Trigonal InGa5B2N8 from first principles

This crystal was derived from InGa5B2As8 (R3m; itself made from GaAs by substitution) by replacing As by N.

How was it computed?
We optimised the atoms and lattice with plane-wave r2SCAN in VASP, keeping the symmetry. For comparison we relaxed it with PBEsol (VASP) and the machine-learned potential PET-OMat-S.

Computing times, on virtual CPUs of a shared Intel Xeon server
Method | k-points | One run
r2SCAN (VASP) | 10×10×10 | 3.8 min on 16 CPUs
PBEsol (VASP) | 10×10×10 | 2.8 min on 8 CPUs
PET-OMat-S | n/a | under 1 s on 1 CPU
One run is the wall time to compute the 16-atom cell from scratch, at fixed geometry with those k-points, plus any analysis of its bands, orbitals and charges, which differs between methods.

A machine-learned potential finds that this structure, once disturbed, distorts and gains at least 172 meV per atom.

What does the calculation predict?
Property | Method and value
Band gap (eV) | r2SCAN gives 1.22, PBEsol gives 0.87
Formation energy (eV/atom) | r2SCAN gives −0.426, PBEsol gives −0.402, PET-OMat-S gives −0.293
Volume per atom (Å³) | r2SCAN gives 10.56, PBEsol gives 10.46, PET-OMat-S gives 10.79
Harmonic-mean electron mass (m_e) | r2SCAN gives 0.273, PBEsol gives 0.260

In r2SCAN the gap is direct; the valence edge is mainly N p; the conduction edge is mainly N s and N p.

What is known of its stability?
At 0 K, PET-OMat-S finds it unstable against strain.

Where are the atoms?
The crystal is trigonal (R3m). Its primitive cell in extended XYZ format, in Å:
16
Lattice="1.5477 2.6807 0 -1.5477 2.6807 0 0 -1.7872 20.3637" pbc="T T T"
B 0 1.787 2.776
B 0 0 15.352
Ga 0 3.574 4.984
Ga 0 0 7.622
Ga 0 1.787 10.261
Ga 0 3.574 12.898
Ga 0 1.787 17.557
N 0 0 2.266
N 0 1.787 4.269
N 0 3.574 6.896
N 0 0 9.536
N 0 1.787 12.175
N 0 3.574 14.83
N 0 0 16.844
N 0 1.787 19.445
In 0 0 0.108